Crystal record: Sn2PbCd2S5 (C2/m)

Sn2PbCd2S5 was built from Pb3Cd2S5 (C2/m; itself made from PbS by substitution) by replacing 66.7% of the Pb by Sn in an ordered pattern.

VASP relaxed the cell in r2SCAN, with PBE PAW potentials (S, Cd, Sn_d, Pb_d), a 450 eV cutoff, Gaussian smearing of 0.02 eV. A copy was also relaxed with the hybrid HSE06 (VASP).

Computing times, on virtual CPUs of a shared Intel Xeon server
Method | k-points | One run
r2SCAN (VASP) | 5×5×4 | not given
r2SCAN (GPAW) | 5×5×4 | 8.7 min on 6 CPUs
MS-PBEl (VASP) | 5×5×4 | not given
HSE06 (VASP) | 2×2×2 | not given
LC-ωPBE (VASP) | 3×3×2 | not given
One run is the wall time to compute the 10-atom cell from scratch, at fixed geometry with those k-points, plus any analysis of its bands, orbitals and charges, which differs between methods. Semilocal runs correct the energies, forces and stresses of HSE06 (VASP) for a coarse k-mesh, and a single run's time leaves them out.

A machine-learned potential finds that this structure, once disturbed, distorts and gains at least 15 meV per atom. Spin-orbit coupling is left out of the properties listed below, though the crystal holds Pb. The formation energy's elemental references include the S8 molecule. The HSE06 k-mesh is coarse, which can put its gap about 0.1 eV off.

Property | Method and value
Band gap (eV) | r2SCAN gives 0.45, HSE06 gives 0.86
Formation energy (eV/atom) | r2SCAN gives −0.562, HSE06 gives −0.467
Volume per atom (Å³) | r2SCAN gives 23.45, HSE06 gives 23.48
Harmonic-mean electron mass (m_e) | r2SCAN gives 0.282

In r2SCAN the gap is indirect; the valence edge is mainly S p and Sn s; the conduction edge is mainly Cd s and Sn p. LC-ωPBE typically makes a semiconductor's gap 4.5 eV too wide. The hybrid LC-ωPBE in the program VASP disagrees on the band gap, giving 4.80 eV. PBEsol in the program VASP disagrees on the band gap, giving 0.08 eV.

At 0 K, the machine-learned potential PET-MAD-S 1.6+D3(BJ) finds it unstable, with imaginary vibration at the zone centre (down to 102i cm⁻¹).

The crystal is monoclinic (C2/m). Its primitive cell in extended XYZ format, in Å:
10
Lattice="6.2788 -2.8921 0.0152 6.2788 2.8921 0.0152 -6.2643 0 6.4415" pbc="T T T"
S -1.14 0 3.738
S 0 0 0
S 7.434 0 2.734
S 2.593 0 4.989
S 3.7 0 1.483
Cd 1.281 0 2.602
Cd 5.012 0 3.87
Sn -3.796 0 5.088
Sn 10.089 0 1.384
Pb 6.279 0 0.015